Relaxed structures: Bi2InGaO6

In Bi2InGaO6 at 6 GPa, every Bi atom was replaced by Al or Y. Each began in the structure of Bi2InGaO6, and the atoms and the lattice relaxed at 6 GPa within its symmetry.

Al2InGaO6 (P-6m2), at 6 GPa, relaxed in PBEsol (VASP):
{"group": "P-6m2", "cell": {"a": 3.225, "c": 11.736}, "sites": [["Al", "2i", "2/3", "1/3", 0.2388], ["Ga", "1a", 0, 0, 0], ["In", "1d", "1/3", "2/3", 0.5], ["O", "1e", "2/3", "1/3", 0], ["O", "1f", "2/3", "1/3", 0.5], ["O", "2g", 0, 0, 0.1666], ["O", "2h", "1/3", "2/3", 0.3129]]}

Y2InGaO6 (P-6m2), at 6 GPa, relaxed in PBEsol (VASP):
{"group": "P-6m2", "cell": {"a": 3.552, "c": 11.654}, "sites": [["Ga", "1a", 0, 0, 0], ["In", "1d", "1/3", "2/3", 0.5], ["O", "1e", "2/3", "1/3", 0], ["O", "1f", "2/3", "1/3", 0.5], ["O", "2g", 0, 0, 0.158], ["O", "2h", "1/3", "2/3", 0.3201], ["Y", "2i", "2/3", "1/3", 0.2371]]}
